Relaxed structures: ScZrIrAg

One point defect at a time was put into ScZrIrAg: Ag-on-Zr antisite; Sc-on-Ag antisite; Ir vacancy. The perfect cell has 32 atoms. Its lattice was held, and the atoms relaxed.

ScZrIrAg (F-43m), relaxed in mBEEF (VASP):
{"group": "F-43m", "cell": {"a": 6.638}, "sites": [["Ag", "4c", 0.25, 0.25, 0.25], ["Ir", "4d", 0.25, 0.25, 0.75], ["Sc", "4a", 0, 0, 0], ["Zr", "4b", 0, 0, 0.5]]}

A neutral Ag-on-Zr antisite in ScZrIrAg (F-43m), 32-atom cell, relaxed in r2SCAN (our DFT code):
{"group": "F-43m", "cell": {"a": 13.313}, "sites": [["Ag", "4d", 0.25, 0.25, 0.75], ["Ag", "16e", 0.1256, 0.1256, 0.8744], ["Ag", "16e", 0.129, 0.129, 0.371], ["Ir", "16e", 0.1179, 0.1179, 0.6179], ["Ir", "16e", 0.1252, 0.1252, 0.1252], ["Sc", "4a", 0, 0, 0], ["Sc", "4b", 0, 0, 0.5], ["Sc", "24g", 0.0078, 0.25, 0.75], ["Zr", "4c", 0.25, 0.25, 0.25], ["Zr", "24f", 0, 0, 0.2524]]}

A neutral Ag-on-Zr antisite in ScZrIrAg (F-43m), 32-atom cell, relaxed in PBEsol (our DFT code):
{"group": "F-43m", "cell": {"a": 13.197}, "sites": [["Ag", "4d", 0.25, 0.25, 0.75], ["Ag", "16e", 0.1257, 0.1257, 0.8743], ["Ag", "16e", 0.1287, 0.1287, 0.3713], ["Ir", "16e", 0.1183, 0.1183, 0.6183], ["Ir", "16e", 0.1253, 0.1253, 0.1253], ["Sc", "4a", 0, 0, 0], ["Sc", "4b", 0, 0, 0.5], ["Sc", "24g", 0.0078, 0.25, 0.75], ["Zr", "4c", 0.25, 0.25, 0.25], ["Zr", "24f", 0, 0, 0.2523]]}

A neutral Ag-on-Zr antisite in ScZrIrAg (F-43m), 32-atom cell, relaxed in mBEEF (VASP):
{"group": "F-43m", "cell": {"a": 13.276}, "sites": [["Ag", "4d", 0.25, 0.25, 0.75], ["Ag", "16e", 0.1248, 0.1248, 0.8752], ["Ag", "16e", 0.1288, 0.1288, 0.3712], ["Ir", "16e", 0.1178, 0.1178, 0.6178], ["Ir", "16e", 0.1254, 0.1254, 0.1254], ["Sc", "4a", 0, 0, 0], ["Sc", "4b", 0, 0, 0.5], ["Sc", "24g", 0.0072, 0.25, 0.75], ["Zr", "4c", 0.25, 0.25, 0.25], ["Zr", "24f", 0, 0, 0.2527]]}

A neutral Ag-on-Zr antisite in ScZrIrAg (F-43m), 32-atom cell, relaxed in r2SCAN+SOC (our DFT code):
{"group": "F-43m", "cell": {"a": 13.31}, "sites": [["Ag", "4d", 0.25, 0.25, 0.75], ["Ag", "16e", 0.1257, 0.1257, 0.8743], ["Ag", "16e", 0.129, 0.129, 0.371], ["Ir", "16e", 0.1181, 0.1181, 0.6181], ["Ir", "16e", 0.1251, 0.1251, 0.1251], ["Sc", "4a", 0, 0, 0], ["Sc", "4b", 0, 0, 0.5], ["Sc", "24g", 0.0077, 0.25, 0.75], ["Zr", "4c", 0.25, 0.25, 0.25], ["Zr", "24f", 0, 0, 0.2525]]}

A neutral Sc-on-Ag antisite in ScZrIrAg (F-43m), 32-atom cell, relaxed in r2SCAN (our DFT code):
{"group": "F-43m", "cell": {"a": 13.313}, "sites": [["Ag", "4b", 0, 0, 0.5], ["Ag", "24g", 0.0009, 0.25, 0.25], ["Ir", "4c", 0.25, 0.25, 0.25], ["Ir", "4d", 0.25, 0.25, 0.75], ["Ir", "24f", 0, 0, 0.2475], ["Sc", "4a", 0, 0, 0], ["Sc", "16e", 0.1245, 0.1245, 0.6245], ["Sc", "16e", 0.1285, 0.1285, 0.1285], ["Zr", "16e", 0.1235, 0.1235, 0.3765], ["Zr", "16e", 0.1259, 0.1259, 0.8741]]}

A neutral Sc-on-Ag antisite in ScZrIrAg (F-43m), 32-atom cell, relaxed in PBEsol (our DFT code):
{"group": "F-43m", "cell": {"a": 13.197}, "sites": [["Ag", "4b", 0, 0, 0.5], ["Ag", "24g", 0.0005, 0.25, 0.25], ["Ir", "4c", 0.25, 0.25, 0.25], ["Ir", "4d", 0.25, 0.25, 0.75], ["Ir", "24f", 0, 0, 0.2484], ["Sc", "4a", 0, 0, 0], ["Sc", "16e", 0.1246, 0.1246, 0.6246], ["Sc", "16e", 0.1281, 0.1281, 0.1281], ["Zr", "16e", 0.1236, 0.1236, 0.3764], ["Zr", "16e", 0.1256, 0.1256, 0.8744]]}

A neutral Sc-on-Ag antisite in ScZrIrAg (F-43m), 32-atom cell, relaxed in mBEEF (VASP):
{"group": "F-43m", "cell": {"a": 13.276}, "sites": [["Ag", "4b", 0, 0, 0.5], ["Ag", "24g", 0.0012, 0.25, 0.25], ["Ir", "4c", 0.25, 0.25, 0.25], ["Ir", "4d", 0.25, 0.25, 0.75], ["Ir", "24f", 0, 0, 0.2462], ["Sc", "4a", 0, 0, 0], ["Sc", "16e", 0.1238, 0.1238, 0.6238], ["Sc", "16e", 0.1282, 0.1282, 0.1282], ["Zr", "16e", 0.1238, 0.1238, 0.3762], ["Zr", "16e", 0.1265, 0.1265, 0.8734]]}

A neutral Sc-on-Ag antisite in ScZrIrAg (F-43m), 32-atom cell, relaxed in r2SCAN+SOC (our DFT code):
{"group": "F-43m", "cell": {"a": 13.31}, "sites": [["Ag", "4b", 0, 0, 0.5], ["Ag", "24g", 0.001, 0.25, 0.25], ["Ir", "4c", 0.25, 0.25, 0.25], ["Ir", "4d", 0.25, 0.25, 0.75], ["Ir", "24f", 0, 0, 0.2474], ["Sc", "4a", 0, 0, 0], ["Sc", "16e", 0.1245, 0.1245, 0.6245], ["Sc", "16e", 0.1285, 0.1285, 0.1285], ["Zr", "16e", 0.1235, 0.1235, 0.3765], ["Zr", "16e", 0.1261, 0.1261, 0.8739]]}

A neutral Ir vacancy in ScZrIrAg (F-43m), 32-atom cell, relaxed in r2SCAN (our DFT code):
{"group": "F-43m", "cell": {"a": 13.313}, "sites": [["Ag", "4a", 0, 0, 0], ["Ag", "4b", 0, 0, 0.5], ["Ag", "24g", 0.0005, 0.25, 0.25], ["Ir", "4c", 0.25, 0.25, 0.25], ["Ir", "24f", 0, 0, 0.2495], ["Sc", "16e", 0.125, 0.125, 0.125], ["Sc", "16e", 0.1256, 0.1256, 0.6256], ["Zr", "16e", 0.1241, 0.1241, 0.8759], ["Zr", "16e", 0.1247, 0.1247, 0.3753]]}

A neutral Ir vacancy in ScZrIrAg (F-43m), 32-atom cell, relaxed in PBEsol (our DFT code):
{"group": "F-43m", "cell": {"a": 13.197}, "sites": [["Ag", "4a", 0, 0, 0], ["Ag", "4b", 0, 0, 0.5], ["Ag", "24g", 0.0014, 0.25, 0.25], ["Ir", "4c", 0.25, 0.25, 0.25], ["Ir", "24f", 0, 0, 0.2496], ["Sc", "16e", 0.1248, 0.1248, 0.1248], ["Sc", "16e", 0.126, 0.126, 0.626], ["Zr", "16e", 0.1244, 0.1244, 0.8756], ["Zr", "16e", 0.1245, 0.1245, 0.3755]]}

A neutral Ir vacancy in ScZrIrAg (F-43m), 32-atom cell, relaxed in r2SCAN+SOC (our DFT code):
{"group": "F-43m", "cell": {"a": 13.31}, "sites": [["Ag", "4a", 0, 0, 0], ["Ag", "4b", 0, 0, 0.5], ["Ag", "24g", 0.0005, 0.25, 0.25], ["Ir", "4c", 0.25, 0.25, 0.25], ["Ir", "24f", 0, 0, 0.2495], ["Sc", "16e", 0.125, 0.125, 0.125], ["Sc", "16e", 0.1256, 0.1256, 0.6256], ["Zr", "16e", 0.1241, 0.1241, 0.8759], ["Zr", "16e", 0.1246, 0.1246, 0.3754]]}
